Relaxed structures: PbCdSSe

Films of PbCdSSe with (11-20) faces were cut to different thicknesses. Each has the bulk's composition, and bare surfaces. Indices refer to the conventional cell of the ordered crystal (R3m). The in-plane lattice was held at the bulk's, and all atoms relaxed.

PbCdSSe (R3m), relaxed in r2SCAN (VASP):
{"group": "R3m", "cell": {"a": 4.042, "c": 21.053}, "sites": [["Cd", "3a", 0, 0, 0.8118], ["Pb", "3a", 0, 0, 0.9864], ["S", "3a", 0, 0, 0.4151], ["Se", "3a", 0, 0, 0.2291]]}

PbCdSSe (R3m), relaxed in PBEsol (GPAW):
{"group": "R3m", "cell": {"a": 3.99, "c": 20.726}, "sites": [["Cd", "3a", 0, 0, 0.1874], ["Pb", "3a", 0, 0, 0.0126], ["S", "3a", 0, 0, 0.5855], ["Se", "3a", 0, 0, 0.7721]]}

The (11-20) surface of PbCdSSe (R3m), 4.0 Å film, relaxed in r2SCAN (VASP):
8
Lattice="7.3963 0.0019 0 -2.211 6.6433 0 0 0 15.0188" pbc="T T F"
Se 1.464 2.177 6.41
Pb -1.202 4.433 6.499
S 3.882 6.173 6.715
Cd 3.681 0.89 7.378
Cd 2.575 4.212 7.64
S 4.988 2.852 8.304
Pb -0.096 1.111 8.52
Se 0.359 5.498 8.609

The (11-20) surface of PbCdSSe (R3m), 4.0 Å film, relaxed in PBEsol (GPAW):
8
Lattice="7.2817 -0.0041 0 -2.1821 6.5564 0 0 0 15.0188" pbc="T T F"
Se 1.416 2.168 6.411
Pb -1.161 4.333 6.505
S 3.799 6.102 6.685
Cd 3.639 0.881 7.37
Cd 2.548 4.159 7.648
S 4.89 2.824 8.334
Pb -0.07 1.054 8.514
Se 0.325 5.447 8.608

The (11-20) surface of PbCdSSe (R3m), 6.1 Å film, relaxed in r2SCAN (VASP):
12
Lattice="7.3963 0.0019 0 -2.211 6.6433 0 0 0 17.0375" pbc="T T F"
Se 1.336 2.524 5.915
Pb 5.92 2.7 5.876
S 6.027 0.003 6.389
Cd 2.082 4.864 6.537
Cd 4.566 0.829 8.519
Pb 0.598 1.101 8.519
S 5.254 3.212 8.519
Se 0.436 5.734 8.519
Cd 2.082 4.864 10.5
S 6.027 0.003 10.649
Se 1.336 2.524 11.123
Pb 5.92 2.7 11.161

The (11-20) surface of PbCdSSe (R3m), 6.1 Å film, relaxed in PBEsol (GPAW):
12
Lattice="7.2817 -0.0041 0 -2.1821 6.5564 0 0 0 17.0375" pbc="T T F"
Se 1.309 2.487 5.903
Pb 5.8 2.648 5.887
S 3.787 6.536 6.411
Cd 2.031 4.805 6.558
Cd 4.513 0.8 8.519
Pb 0.571 1.148 8.519
S 5.213 3.168 8.519
Se 0.401 5.656 8.519
Cd 2.031 4.805 10.479
S 3.787 6.536 10.627
Se 1.309 2.487 11.134
Pb 5.8 2.648 11.151

The (11-20) surface of PbCdSSe (R3m), 8.1 Å film, relaxed in r2SCAN (VASP):
16
Lattice="7.3963 0.0019 0 -2.211 6.6433 0 0 0 19.0563" pbc="T T F"
Pb 6.21 2.788 5.775
Se 1.541 2.18 6.237
S 5.451 0.346 6.509
Cd 2.508 4.47 7.187
Cd 3.615 1.415 8.091
S 4.905 3.734 8.07
Pb 0.253 0.22 8.379
Se 0.774 5.551 8.838
Se 1.88 2.23 10.218
Pb -0.852 3.542 10.678
S 6.01 0.412 10.987
Cd 2.51 4.737 10.965
Cd 3.613 1.148 11.869
S 4.346 3.668 12.547
Se 0.436 5.502 12.819
Pb 5.104 6.11 13.282

The (11-20) surface of PbCdSSe (R3m), 8.1 Å film, relaxed in PBEsol (GPAW):
16
Lattice="7.2817 -0.0041 0 -2.1821 6.5564 0 0 0 19.0563" pbc="T T F"
Pb 6.114 2.757 5.816
Se 1.536 2.135 6.249
S 5.333 0.333 6.546
Cd 2.469 4.399 7.212
Cd 3.55 1.406 8.113
S 4.845 3.7 8.096
Pb 0.241 0.211 8.392
Se 0.761 5.468 8.862
Se 1.852 2.19 10.194
Pb -0.85 3.489 10.665
Cd 2.459 4.684 10.943
S 5.936 0.422 10.961
Cd 3.56 1.12 11.844
S 4.242 3.611 12.51
Se 0.445 5.413 12.807
Pb 5.023 6.035 13.241
